Relaxed structures: IrNiGe

In IrNiGe, every Ni atom was replaced by Co or Pd. Each began in the structure of IrNiGe, and the atoms and the lattice relaxed within its symmetry.

IrPdGe (P63/mmc), held on the lattice of IrNiGe, relaxed in PBEsol (VASP):
{"group": "P6_3/mmc", "cell": {"a": 4.029, "c": 5.441}, "sites": [["Ge", "2d", "1/3", "2/3", 0.75], ["Ir", "2a", 0, 0, 0], ["Pd", "2c", "1/3", "2/3", 0.25]]}
